Relaxed structures: BeO

A uniaxial stress strained BeO along [0001]. Positive strain is tensile. The atoms and the rest of the lattice relaxed, so that the only stress is the imposed one.

BeO (P63mc), -0.75% uniaxial strain along [0001], relaxed in r2SCAN (VASP):
{"group": "P6_3mc", "cell": {"a": 2.697, "c": 4.343}, "sites": [["Be", "2b", "1/3", "2/3", 0.9997], ["O", "2b", "1/3", "2/3", 0.3783]]}

BeO (P63mc), -0.75% uniaxial strain along [0001], relaxed in PBEsol (VASP):
{"group": "P6_3mc", "cell": {"a": 2.699, "c": 4.345}, "sites": [["Be", "2b", "1/3", "2/3", 0.9996], ["O", "2b", "1/3", "2/3", 0.3784]]}

BeO (P63mc), -0.75% uniaxial strain along [0001], relaxed in WC (Quantum ESPRESSO):
{"group": "P6_3mc", "cell": {"a": 2.705, "c": 4.354}, "sites": [["Be", "2b", "1/3", "2/3", 0.9996], ["O", "2b", "1/3", "2/3", 0.3784]]}

BeO (P63mc), -1.5% uniaxial strain along [0001], relaxed in r2SCAN (VASP):
{"group": "P6_3mc", "cell": {"a": 2.701, "c": 4.31}, "sites": [["Be", "2b", "1/3", "2/3", 0.9992], ["O", "2b", "1/3", "2/3", 0.3788]]}

BeO (P63mc), -1.5% uniaxial strain along [0001], relaxed in WC (Quantum ESPRESSO):
{"group": "P6_3mc", "cell": {"a": 2.709, "c": 4.321}, "sites": [["Be", "2b", "1/3", "2/3", 0.9991], ["O", "2b", "1/3", "2/3", 0.3789]]}

BeO (P63mc), -2.25% uniaxial strain along [0001], relaxed in r2SCAN (VASP):
{"group": "P6_3mc", "cell": {"a": 2.704, "c": 4.277}, "sites": [["Be", "2b", "1/3", "2/3", 0.9987], ["O", "2b", "1/3", "2/3", 0.3793]]}

BeO (P63mc), -2.25% uniaxial strain along [0001], relaxed in PBEsol (VASP):
{"group": "P6_3mc", "cell": {"a": 2.707, "c": 4.279}, "sites": [["Be", "2b", "1/3", "2/3", 0.9984], ["O", "2b", "1/3", "2/3", 0.3796]]}

BeO (P63mc), -2.25% uniaxial strain along [0001], relaxed in WC (Quantum ESPRESSO):
{"group": "P6_3mc", "cell": {"a": 2.713, "c": 4.288}, "sites": [["Be", "2b", "1/3", "2/3", 0.9984], ["O", "2b", "1/3", "2/3", 0.3796]]}

BeO (P63mc), -2.25% uniaxial strain along [0001], other dimensions held, relaxed in r2SCAN (VASP):
{"group": "P6_3mc", "cell": {"a": 2.694, "c": 4.277}, "sites": [["Be", "2b", "1/3", "2/3", 0.9989], ["O", "2b", "1/3", "2/3", 0.3791]]}

BeO (P63mc), -2.25% uniaxial strain along [0001], other dimensions held, relaxed in PBEsol (VASP):
{"group": "P6_3mc", "cell": {"a": 2.696, "c": 4.279}, "sites": [["Be", "2b", "1/3", "2/3", 0.9987], ["O", "2b", "1/3", "2/3", 0.3793]]}

BeO (P63mc), -2.25% uniaxial strain along [0001], other dimensions held, relaxed in WC (Quantum ESPRESSO):
{"group": "P6_3mc", "cell": {"a": 2.702, "c": 4.288}, "sites": [["Be", "2b", "1/3", "2/3", 0.9987], ["O", "2b", "1/3", "2/3", 0.3793]]}
